MgAg5Ga6 (C2/m)

The starting structure is a calculated one from the Alexandria database (agm006133065).

The geometry is from r2SCAN (our DFT code, 500 eV cutoff) under symmetry constraints. Values from PBEsol (our DFT code) and the machine-learned potential PET-OMAD-S follow a separate relaxation.

Computing times, on virtual CPUs of a shared AMD EPYC server
Method | k-points | One run
r2SCAN (our DFT code) | 5×5×6 | 92 s on 1 CPU
r2SCAN (VASP) | 5×5×6 | not given
PBEsol (our DFT code) | 5×5×6 | 63 s on 1 CPU
MVS (VASP) | 5×5×6 | not given
r2SCAN+D3(BJ)-ATM (our DFT code) | 5×5×6 | 56 s on 1 CPU
HSE06 (our DFT code) | 5×5×6 | 53 s on 8 CPUs
HISS (our DFT code) | 5×5×6 | 59 s on 8 CPUs
PET-OMAD-S | n/a | under 1 s on 1 CPU
One run is the wall time to compute the 12-atom cell from scratch, at fixed geometry with those k-points, plus any analysis of its bands, orbitals and charges, which differs between methods.

The density of states is a broadened average over interpolated bands, and can be 20% or more from the value at the Fermi level itself.

Formation energy (eV/atom): r2SCAN gives 0.008, PBEsol gives −0.067, PET-OMAD-S gives −0.062
Volume per atom (Å³): r2SCAN gives 17.24, PBEsol gives 16.85, PET-OMAD-S gives 16.72
Bulk modulus (GPa): PET-OMAD-S gives 77
Density of states within 0.4 eV of E_F (states/eV per atom): r2SCAN gives 0.31, PBEsol gives 0.32
Highest phonon at Γ (cm⁻¹): PBEsol gives 260, PET-OMAD-S gives 247

It has no band gap in r2SCAN. It has none in HSE06 or HISS either.

At 0 K, PBEsol finds almost no stiffness against one strain.

The crystal is monoclinic (C2/m). Its primitive cell in POSCAR format:
MgAg5Ga6
1.0
4.5549 -4.4498 0.0689
4.5549 4.4498 0.0689
-1.0535 0 5.0886
Mg Ga Ag
1 6 5
Direct
0 0 0
0.2531 0.2531 0.7388
0.7469 0.7469 0.2612
0.9135 0.5775 0.751
0.0865 0.4225 0.249
0.4225 0.0865 0.249
0.5775 0.9135 0.751
0.5 0.5 0.5
0.6686 0.3314 0
0.3314 0.6686 0
0.8337 0.1663 0.5
0.1663 0.8337 0.5